Relaxed structures: MgZrAuAg

In MgZrAuAg, every Au atom was replaced by Cu, Pd or Pt. Each began in the structure of MgZrAuAg, and the atoms and the lattice relaxed within its symmetry.

MgZrAuAg (F-43m), relaxed in optB86b-vdW (VASP):
{"group": "F-43m", "cell": {"a": 6.681}, "sites": [["Ag", "4c", 0.25, 0.25, 0.25], ["Au", "4d", 0.25, 0.25, 0.75], ["Mg", "4a", 0, 0, 0], ["Zr", "4b", 0, 0, 0.5]]}

MgZrAuAg (F-43m), relaxed in TM (VASP):
{"group": "F-43m", "cell": {"a": 6.66}, "sites": [["Ag", "4c", 0.25, 0.25, 0.25], ["Au", "4d", 0.25, 0.25, 0.75], ["Mg", "4a", 0, 0, 0], ["Zr", "4b", 0, 0, 0.5]]}

MgZrAuAg (F-43m), relaxed in HSE06 (our DFT code):
{"group": "F-43m", "cell": {"a": 6.701}, "sites": [["Ag", "4c", 0.25, 0.25, 0.25], ["Au", "4d", 0.25, 0.25, 0.75], ["Mg", "4a", 0, 0, 0], ["Zr", "4b", 0, 0, 0.5]]}

MgZrAuAg (F-43m), relaxed in HISS+SOC (our DFT code):
{"group": "F-43m", "cell": {"a": 6.687}, "sites": [["Ag", "4c", 0.25, 0.25, 0.25], ["Au", "4d", 0.25, 0.25, 0.75], ["Mg", "4a", 0, 0, 0], ["Zr", "4b", 0, 0, 0.5]]}

MgZrCuAg (F-43m), relaxed in optB86b-vdW (VASP):
{"group": "F-43m", "cell": {"a": 6.537}, "sites": [["Ag", "4c", 0.25, 0.25, 0.25], ["Cu", "4d", 0.25, 0.25, 0.75], ["Mg", "4a", 0, 0, 0], ["Zr", "4b", 0, 0, 0.5]]}

MgZrCuAg (F-43m), relaxed in TM (VASP):
{"group": "F-43m", "cell": {"a": 6.512}, "sites": [["Ag", "4c", 0.25, 0.25, 0.25], ["Cu", "4d", 0.25, 0.25, 0.75], ["Mg", "4a", 0, 0, 0], ["Zr", "4b", 0, 0, 0.5]]}

MgZrCuAg (F-43m), relaxed in r2SCAN+SOC (our DFT code):
{"group": "F-43m", "cell": {"a": 6.546}, "sites": [["Ag", "4c", 0.25, 0.25, 0.25], ["Cu", "4d", 0.25, 0.25, 0.75], ["Mg", "4a", 0, 0, 0], ["Zr", "4b", 0, 0, 0.5]]}

MgZrCuAg (F-43m), relaxed in HSE06 (our DFT code):
{"group": "F-43m", "cell": {"a": 6.572}, "sites": [["Ag", "4c", 0.25, 0.25, 0.25], ["Cu", "4d", 0.25, 0.25, 0.75], ["Mg", "4a", 0, 0, 0], ["Zr", "4b", 0, 0, 0.5]]}

MgZrCuAg (F-43m), relaxed in HISS+SOC (our DFT code):
{"group": "F-43m", "cell": {"a": 6.569}, "sites": [["Ag", "4c", 0.25, 0.25, 0.25], ["Cu", "4d", 0.25, 0.25, 0.75], ["Mg", "4a", 0, 0, 0], ["Zr", "4b", 0, 0, 0.5]]}

MgZrPdAg (F-43m), relaxed in optB86b-vdW (VASP):
{"group": "F-43m", "cell": {"a": 6.603}, "sites": [["Ag", "4c", 0.25, 0.25, 0.25], ["Mg", "4a", 0, 0, 0], ["Pd", "4d", 0.25, 0.25, 0.75], ["Zr", "4b", 0, 0, 0.5]]}

MgZrPdAg (F-43m), relaxed in TM (VASP):
{"group": "F-43m", "cell": {"a": 6.588}, "sites": [["Ag", "4c", 0.25, 0.25, 0.25], ["Mg", "4a", 0, 0, 0], ["Pd", "4d", 0.25, 0.25, 0.75], ["Zr", "4b", 0, 0, 0.5]]}

MgZrPdAg (F-43m), relaxed in HSE06 (our DFT code):
{"group": "F-43m", "cell": {"a": 6.626}, "sites": [["Ag", "4c", 0.25, 0.25, 0.25], ["Mg", "4a", 0, 0, 0], ["Pd", "4d", 0.25, 0.25, 0.75], ["Zr", "4b", 0, 0, 0.5]]}

MgZrPdAg (F-43m), relaxed in HISS+SOC (our DFT code):
{"group": "F-43m", "cell": {"a": 6.624}, "sites": [["Ag", "4c", 0.25, 0.25, 0.25], ["Mg", "4a", 0, 0, 0], ["Pd", "4d", 0.25, 0.25, 0.75], ["Zr", "4b", 0, 0, 0.5]]}

MgZrPtAg (F-43m), relaxed in optB86b-vdW (VASP):
{"group": "F-43m", "cell": {"a": 6.592}, "sites": [["Ag", "4c", 0.25, 0.25, 0.25], ["Mg", "4a", 0, 0, 0], ["Pt", "4d", 0.25, 0.25, 0.75], ["Zr", "4b", 0, 0, 0.5]]}

MgZrPtAg (F-43m), relaxed in TM (VASP):
{"group": "F-43m", "cell": {"a": 6.569}, "sites": [["Ag", "4c", 0.25, 0.25, 0.25], ["Mg", "4a", 0, 0, 0], ["Pt", "4d", 0.25, 0.25, 0.75], ["Zr", "4b", 0, 0, 0.5]]}

MgZrPtAg (F-43m), relaxed in r2SCAN+SOC (our DFT code):
{"group": "F-43m", "cell": {"a": 6.597}, "sites": [["Ag", "4c", 0.25, 0.25, 0.25], ["Mg", "4a", 0, 0, 0], ["Pt", "4d", 0.25, 0.25, 0.75], ["Zr", "4b", 0, 0, 0.5]]}

MgZrPtAg (F-43m), relaxed in HSE06 (our DFT code):
{"group": "F-43m", "cell": {"a": 6.602}, "sites": [["Ag", "4c", 0.25, 0.25, 0.25], ["Mg", "4a", 0, 0, 0], ["Pt", "4d", 0.25, 0.25, 0.75], ["Zr", "4b", 0, 0, 0.5]]}

MgZrPtAg (F-43m), relaxed in HISS+SOC (our DFT code):
{"group": "F-43m", "cell": {"a": 6.591}, "sites": [["Ag", "4c", 0.25, 0.25, 0.25], ["Mg", "4a", 0, 0, 0], ["Pt", "4d", 0.25, 0.25, 0.75], ["Zr", "4b", 0, 0, 0.5]]}

MgZrCuAg (F-43m), held on the lattice of MgZrAuAg, relaxed in optB86b-vdW (VASP):
{"group": "F-43m", "cell": {"a": 6.681}, "sites": [["Ag", "4c", 0.25, 0.25, 0.25], ["Cu", "4d", 0.25, 0.25, 0.75], ["Mg", "4a", 0, 0, 0], ["Zr", "4b", 0, 0, 0.5]]}

MgZrCuAg (F-43m), held on the lattice of MgZrAuAg, relaxed in TM (VASP):
{"group": "F-43m", "cell": {"a": 6.66}, "sites": [["Ag", "4c", 0.25, 0.25, 0.25], ["Cu", "4d", 0.25, 0.25, 0.75], ["Mg", "4a", 0, 0, 0], ["Zr", "4b", 0, 0, 0.5]]}

MgZrCuAg (F-43m), held on the lattice of MgZrAuAg, relaxed in r2SCAN+SOC (our DFT code):
{"group": "F-43m", "cell": {"a": 6.686}, "sites": [["Ag", "4c", 0.25, 0.25, 0.25], ["Cu", "4d", 0.25, 0.25, 0.75], ["Mg", "4a", 0, 0, 0], ["Zr", "4b", 0, 0, 0.5]]}

MgZrCuAg (F-43m), held on the lattice of MgZrAuAg, relaxed in HSE06 (our DFT code):
{"group": "F-43m", "cell": {"a": 6.701}, "sites": [["Ag", "4c", 0.25, 0.25, 0.25], ["Cu", "4d", 0.25, 0.25, 0.75], ["Mg", "4a", 0, 0, 0], ["Zr", "4b", 0, 0, 0.5]]}

MgZrCuAg (F-43m), held on the lattice of MgZrAuAg, relaxed in HISS+SOC (our DFT code):
{"group": "F-43m", "cell": {"a": 6.687}, "sites": [["Ag", "4c", 0.25, 0.25, 0.25], ["Cu", "4d", 0.25, 0.25, 0.75], ["Mg", "4a", 0, 0, 0], ["Zr", "4b", 0, 0, 0.5]]}
